Computed properties of Ag3Cu (P4/nmm)

The starting structure is a calculated one from the Open Quantum Materials Database.

r2SCAN: meta-GGA DFT (our DFT code), gave the structure
PBEsol: plane-wave DFT (our DFT code), relaxed for itself
PET-OMAD-S: machine-learned potential, relaxed for itself

Computing times, on virtual CPUs of a shared AMD EPYC server
Method | k-points | One run
r2SCAN (our DFT code) | 12×12×2 | 74 s on 1 CPU
r2SCAN (VASP) | 12×12×2 | not given
PBEsol (our DFT code) | 12×12×2 | 52 s on 1 CPU
r2SCAN+SOC (our DFT code) | 12×12×2 | 3 min on 2 CPUs
mTASK (VASP) | 12×12×2 | not given
HSE06 (our DFT code) | 11×11×2 | 60 s on 6 CPUs
PET-OMAD-S | n/a | under 1 s on 1 CPU
One run is the wall time to compute the 8-atom cell from scratch, at fixed geometry with those k-points, plus any analysis of its bands, orbitals and charges, which differs between methods.

The density of states is a broadened average over interpolated bands, and can be 20% or more from the value at the Fermi level itself.

The crystal is tetragonal (P4/nmm). Its primitive cell in POSCAR format:
Ag3Cu
1.0
2.8842 0 0
0 2.8842 0
0 0 15.2074
Cu Ag
2 6
Direct
0.5 0 0.0453
0 0.5 0.9547
0.5 0 0.2965
0 0.5 0.7035
0.5 0 0.5678
0 0.5 0.4322
0.5 0 0.8396
0 0.5 0.1604

Property | r2SCAN | PBEsol | PET-OMAD-S
Formation energy (eV/atom) | 0.038 | 0.032 | 0.033
Volume per atom (Å³) | 15.81 | 15.32 | 15.31
Bulk modulus (GPa) | n/a | 128 | 122
Density of states at E_F (states/eV per atom) | 0.27 | 0.29 | n/a
Highest phonon at Γ (cm⁻¹) | n/a | 219 | 218

It has no band gap in r2SCAN. It has none in HSE06 either.

At 0 K, PBEsol finds no imaginary vibration at the zone centre. In r2SCAN it is unstable against its elements.